Crystal record: PdNi2AuIn2 (Cmmm)

PdNi2AuIn2 was modelled from PdNi2AgIn2 (Cmmm; itself made from NiIn by substitution) by replacing Ag by Au.

How was it computed?
The geometry is from r2SCAN (VASP, 500 eV cutoff) under symmetry constraints. Single-point runs followed with the hybrid HSE06 (VASP). Values from PBEsol (VASP) and the machine-learned potential PET-OMat-S follow a separate relaxation.

Computing times, on virtual CPUs of a shared Intel Xeon server
Method | k-points | One run
r2SCAN (VASP) | 8×8×9 | not given
r2SCAN (GPAW) | 8×8×9 | 4.8 min on 8 CPUs
PBEsol (VASP) | 8×8×9 | not given
LAK (VASP) | 8×8×9 | not given
MS0 (VASP) | 8×8×9 | not given
HSE06 (VASP) | 6×6×8 | not given
PET-OMat-S | n/a | under 1 s on 1 CPU
One run is the wall time to compute the 6-atom cell from scratch, at fixed geometry with those k-points, plus any analysis of its bands, orbitals and charges, which differs between methods. HSE06 (VASP) takes its exact exchange from every second k-point along each axis.

The properties listed below are for a state with no moment on Ni. HSE06 tends to make a metal's bands too wide and its moments too large, so a GGA is often nearer to measurement. The density of states is a broadened average over interpolated bands, and can be 20% or more from the value at the Fermi level itself.

What does the calculation predict?
Property | r2SCAN | HSE06 | PBEsol | PET-OMat-S
Formation energy (eV/atom) | −0.132 | n/a | −0.110 | −0.126
Volume per atom (Å³) | 17.75 | n/a | 17.38 | 18.32
Bulk modulus (GPa) | n/a | n/a | n/a | 105
Density of states at E_F (states/eV per atom) | 0.58 | 0.34 | 0.64 | n/a

It has no band gap in r2SCAN. It has none in HSE06 either.

What is known of its stability?
At 0 K, PET-OMat-S finds a vibration that is very soft or unstable.

Where are the atoms?
{"space_group": "Cmmm (No. 65)", "abc_angstrom": [5.492, 8.896, 4.359], "angles": [90, 90, 90], "sites": [["Ni", "4e", 0.25, 0.25, 0], ["Pd", "2a", 0, 0, 0], ["Au", "2b", 0, 0.5, 0], ["In", "4j", 0, 0.1925, 0.5]]}